Computed properties of La2NiRhGe6 (Amm2)

This crystal was derived from LaCoGe3 (I4mm) by replacing Co by Rh, then replacing 50% of the Rh by Ni in an ordered pattern.

How was it computed?
r2SCAN: meta-GGA DFT (our DFT code), gave the structure
HSE06: hybrid DFT (our DFT code), relaxed for itself
PBEsol: plane-wave DFT (our DFT code), relaxed for itself

Computing times, on virtual CPUs of a shared AMD EPYC server
Method | k-points | One run
r2SCAN (our DFT code) | 6×6×5 | 1.8 min on 1 CPU
PBEsol (our DFT code) | 6×6×5 | 69 s on 1 CPU
LAK (VASP) | 6×6×5 | not given
HSE06 (our DFT code) | 6×6×5 | 1.9 min on 6 CPUs
One run is the wall time to compute the 10-atom cell from scratch, at fixed geometry with those k-points, plus any analysis of its bands, orbitals and charges, which differs between methods.

The properties listed below are for a state with no moment on Ni. HSE06 tends to make a metal's bands too wide and its moments too large, so a GGA is often nearer to measurement. The density of states is a broadened average over interpolated bands, and can be 20% or more from the value at the Fermi level itself.

Where are the atoms?
{"space_group": "Amm2 (No. 38)", "abc_angstrom": [6.256, 6.249, 9.883], "angles": [90, 90, 90], "sites": [["Ni", "2a", 0, 0, 0.6682], ["Rh", "2b", 0.5, 0, 0.1641], ["Ge", "2a", 0, 0, 0.4303], ["Ge", "2b", 0.5, 0, 0.92], ["Ge", "8f", 0.2453, 0.253, 0.2653], ["La", "2a", 0, 0, 0.0066], ["La", "2b", 0.5, 0, 0.5044]]}

What is known of its stability?
At 0 K, r2SCAN finds no imaginary vibration at the zone centre.

What does the calculation predict?
Formation energy (eV/atom): r2SCAN gives −0.720, HSE06 gives −0.778, PBEsol gives −0.759
Volume per atom (Å³): r2SCAN gives 19.32, HSE06 gives 19.15, PBEsol gives 18.85
Bulk modulus (GPa): HSE06 gives 104, PBEsol gives 106
Density of states within 0.4 eV of E_F (states/eV per atom): r2SCAN gives 0.31, HSE06 gives 0.26, PBEsol gives 0.33
Shear modulus (GPa): HSE06 gives 52, PBEsol gives 50
Debye temperature from elasticity (K): HSE06 gives 325, PBEsol gives 318

It has no band gap in r2SCAN. It has none in HSE06 either. GAM in the program VASP disagrees on the formation energy, giving −0.503 eV/atom.